Relaxed structures: Mn5Ga6

Films of Mn5Ga6 were cut with (001) or (010) faces. Each has the bulk's composition, and bare surfaces. The in-plane lattice was held at the bulk's, and all atoms relaxed.

The (001) surface of Mn5Ga6 (Immm), 11.8 Å film, spin-polarized, relaxed in r2SCAN:
22
Lattice="6.284 0 0 0 4.1546 0 0 0 23.4281" pbc="T T F"
Mn 0 0 6.237
Ga 1.567 2.077 6.423
Ga 4.717 2.077 6.423
Mn 3.142 0 6.707
Ga 1.311 0 8.608
Ga 4.973 0 8.608
Mn 3.142 2.077 8.623
Ga 1.43 2.077 10.533
Ga 4.854 2.077 10.533
Mn 3.142 0 10.564
Mn 0 0 10.937
Mn 3.142 2.077 12.491
Ga 1.712 0 12.895
Ga 4.572 0 12.895
Mn 0 2.077 12.864
Mn 0 0 14.806
Ga 1.831 2.077 14.82
Ga 4.453 2.077 14.82
Mn 0 2.077 16.721
Ga 1.575 0 17.005
Ga 4.709 0 17.005
Mn 3.142 2.077 17.191

The (001) surface of Mn5Ga6 (Immm), 11.8 Å film, spin-polarized, relaxed in PBEsol:
22
Lattice="6.1542 0 0 0 4.0426 0 0 0 23.4281" pbc="T T F"
Mn 0 0 6.45
Ga 1.565 2.021 6.595
Ga 4.589 2.021 6.595
Mn 3.077 0 7.048
Ga 1.303 0 8.739
Ga 4.851 0 8.739
Mn 3.077 2.021 8.778
Mn 3.077 0 10.605
Ga 1.401 2.021 10.597
Ga 4.753 2.021 10.597
Mn 0 0 11
Mn 3.077 2.021 12.428
Ga 1.676 0 12.831
Ga 4.478 0 12.831
Mn 0 2.021 12.823
Mn 0 0 14.65
Ga 1.774 2.021 14.689
Ga 4.381 2.021 14.689
Mn 0 2.021 16.38
Ga 1.512 0 16.833
Ga 4.642 0 16.833
Mn 3.077 2.021 16.978

The (010) surface of Mn5Ga6 (Immm), 9.2 Å film, spin-polarized, relaxed in r2SCAN:
33
Lattice="12.2791 0 0 0 4.1546 0 0 0 21.9517" pbc="T T F"
Ga 1.709 0 6.385
Ga 10.57 0 6.385
Ga 0 2.077 6.457
Mn 2.258 2.077 7.68
Mn 6.14 2.077 7.726
Mn 10.021 2.077 7.68
Mn 4.124 0 7.826
Mn 8.155 0 7.826
Ga 0 2.077 9.165
Ga 1.899 0 9.254
Ga 10.38 0 9.254
Ga 4.188 2.077 9.456
Ga 8.091 2.077 9.456
Ga 6.14 0 9.555
Mn 0 0 10.976
Mn 3.938 0 10.976
Mn 8.341 0 10.976
Mn 1.957 2.077 10.976
Mn 10.322 2.077 10.976
Ga 6.14 0 12.396
Ga 4.188 2.077 12.495
Ga 8.091 2.077 12.495
Ga 1.899 0 12.697
Ga 10.38 0 12.697
Ga 0 2.077 12.786
Mn 4.124 0 14.125
Mn 8.155 0 14.125
Mn 6.14 2.077 14.225
Mn 2.258 2.077 14.272
Mn 10.021 2.077 14.272
Ga 0 2.077 15.495
Ga 1.709 0 15.567
Ga 10.57 0 15.567

The (010) surface of Mn5Ga6 (Immm), 9.2 Å film, spin-polarized, relaxed in PBEsol:
33
Lattice="11.7755 0 0 0 4.0426 0 0 0 21.9517" pbc="T T F"
Ga 1.855 0 6.469
Ga 9.92 0 6.469
Ga 0 2.021 6.541
Mn 2.199 2.021 7.752
Mn 5.888 2.021 7.775
Mn 9.576 2.021 7.752
Mn 3.973 0 7.96
Mn 7.802 0 7.96
Ga 0 2.021 9.182
Ga 1.803 0 9.287
Ga 9.972 0 9.287
Ga 3.979 2.021 9.529
Ga 7.796 2.021 9.529
Ga 5.888 0 9.645
Mn 0 0 10.976
Mn 3.664 0 10.976
Mn 8.111 0 10.976
Mn 1.812 2.021 10.976
Mn 9.963 2.021 10.976
Ga 5.888 0 12.306
Ga 3.979 2.021 12.423
Ga 7.796 2.021 12.423
Ga 1.803 0 12.665
Ga 9.972 0 12.665
Ga 0 2.021 12.77
Mn 3.973 0 13.992
Mn 7.802 0 13.992
Mn 2.199 2.021 14.2
Mn 5.888 2.021 14.177
Mn 9.576 2.021 14.2
Ga 0 2.021 15.41
Ga 1.855 0 15.483
Ga 9.92 0 15.483
